Computed properties of RbRhTe2 (R-3m)

This crystal was modelled from RbRhO2 (R-3m) by replacing O by Te.

We optimised the atoms and lattice with plane-wave r2SCAN in VASP, keeping the symmetry. We then ran the hybrid HSE06 (VASP) on the result. For comparison we relaxed it with PBEsol (Quantum ESPRESSO).

Computing times, on virtual CPUs of a shared Intel Xeon server
Method | k-points | One run
r2SCAN (VASP) | 8×8×8 | not given
PBEsol (Quantum ESPRESSO) | 8×8×8 | 2.9 min on 4 CPUs
rSCAN (GPAW) | 8×8×8 | not given
M11-L (VASP) | 8×8×8 | not given
B1WC (VASP) | 5×5×5 | not given
HSE06 (VASP) | 5×5×5 | not given
One run is the wall time to compute the 4-atom cell from scratch, at fixed geometry with those k-points, plus any analysis of its bands, orbitals and charges, which differs between methods.

Spin-orbit coupling is left out of the gap, though the crystal holds Te. A mobility here is the drift mobility that phonons alone allow, with no impurities, defects or alloy disorder; a Hall mobility can be 0.6 to 2 times that. It is from the Boltzmann equation at the r2SCAN geometry, with bands fitted to a separate HSE06 run and spin–orbit coupling added. The phonons and couplings are PBEsol's, as the program for them takes no meta-GGA. The phonons are adjusted to match the speeds of sound and zone-centre vibrations of r2SCAN (VASP), and PBEsol's permittivity is lowered by a rule tuned to measured ones. In tests with r2SCAN the mobility was 0.7 to 1.2 times the highest measured one for the purest crystals (Si, Ge, GaAs and InP). Across 33 crystals this ratio was typically 1.3, as it was with PBEsol, and between 0.8 and 5 in four cases out of five. A change of under about 10% can be numerical.

The crystal is trigonal, R-3m (No. 166, hexagonal axes), with a = 4.131 Å, c = 23.981 Å. Its sites are Te 6c (0, 0, 0.2202); Rb 3a (0, 0, 0); Rh 3b (0, 0, 1/2).

Property | r2SCAN | HSE06 | PBEsol
Band gap (eV) | 0.78 | 1.05 | 0.48
Formation energy (eV/atom) | −0.724 | n/a | −0.595
Volume per atom (Å³) | 29.54 | n/a | 28.61
Electron mobility at 300 K (mean over directions), in cm²/(V s) | 569 | n/a | n/a

In r2SCAN the gap is indirect; the valence edge is mainly Te p; the conduction edge is mainly Rh d.

At 0 K, r2SCAN finds no imaginary vibration at the zone centre.